Sr4MoMn3O12 (P4/mmm)

The starting structure is that of Sr4MoFe3O12 (P4/mmm), with Fe replaced by Mn.

VASP relaxed the atoms and the lattice in PBE+U, with PBE PAW potentials (O, Mn_pv, Sr_sv, Mo_pv), a 520 eV cutoff, Gaussian smearing of 0.05 eV, U = 3.9 eV on Mn d, U = 4.38 eV on Mo d and 4×4×3 k-points along the computed cell's own vectors. r2SCAN was run once at that geometry, with no U, from the same starting spins. The spins are collinear and spin–orbit coupling is left out, so no moment has an orbital part. An atom's moment is the part within a sphere round it, so the atoms' moments needn't add up to the cell's. In a test, such moments on V to Ni lay typically 0.2 to 0.4 μB from measured ordered moments. In a test, a search of spin orders like the one below ended with antiparallel spins for three in four known antiferromagnets, and with parallel ones for seven in eight ferromagnets.

Computing times, on virtual CPUs of a shared Intel Xeon server
Method | k-points | Work | Runs | Total CPU time
PBE+U (VASP) | 4×4×3 | 1 cell of 20 atoms, relaxed | 5 | 72 min
r2SCAN (VASP) | 4×4×3 | 1 cell of 20 atoms, fixed geometry | 1 | 30 min
A total includes any relaxation, mostly from another method's geometry, and further runs for band edges, spin states, other properties or references, whose cells and meshes can differ.

A machine-learned potential finds that the relaxed structure, once disturbed, distorts and gains about 5 meV per atom or more. In a metal, r2SCAN tends to overstate moments. The PBE+U formation energy is against the pure elements, each relaxed by the same method but with no U on Mn or Mo. It includes the fitted corrections of Wang et al. (2021) that the Materials Project uses: −0.687 eV for each O, −1.668 eV for each Mn and −3.202 eV for each Mo. In a test on known compounds, such values lay typically 0.05 eV per atom from measured enthalpies, and over 0.18 in one case of ten. It doesn't show whether the crystal is stable against other compounds.

The crystal is tetragonal, P4/mmm (No. 123), with a = 5.616 Å, c = 7.814 Å. These and the sites are of the conventional cell, and the computed one has 20 atoms.

Element | Site | Position | Spin moment in PBE+U (μB) | Spin moment in r2SCAN (μB)
O | 2g | 0, 0, 0.2488 | −0.04 | −0.01
O | 2h | 1/2, 1/2, 0.2474 | −0.05 | 0.02
O | 4k | 0.2476, 0.2476, 1/2 | −0.06 | 0.01
O | 4j | 0.2396, 0.2396, 0 | 0.00 | 0.02
Mn | 1d | 1/2, 1/2, 1/2 | 3.67 | 3.45
Mn | 1b | 0, 0, 1/2 | 3.48 | 3.26
Mn | 1c | 1/2, 1/2, 0 | 3.89 | 3.71
Sr | 4i | 0, 1/2, 0.2664 | 0.00 | 0.00
Mo | 1a | 0, 0, 0 | 0.07 | 0.08

Net spin moment of the 20-atom cell: PBE+U gives 11.00 μB, r2SCAN gives 10.99 μB
Formation energy: PBE+U gives −2.592 eV/atom
Volume: PBE+U gives 12.32 Å³ per atom

In PBE+U the state given has parallel spins, and no gap or one of under 0.1 eV. Its spins started with sizes of 5 μB on Mn and 1 μB on Mo. The crystal was first relaxed from a start with parallel spins, and two other patterns of signs were then tried at that geometry. The first state is the one given. The nearest other had antiparallel spins that don't cancel, with a net moment of 3.08 μB for this cell, and lay 14 meV per atom of Mn above it. An order that wasn't tried may lie lower. The relaxation kept the symmetry of the atoms and their starting spins. Any distortions of under 0.02 Å were then averaged out.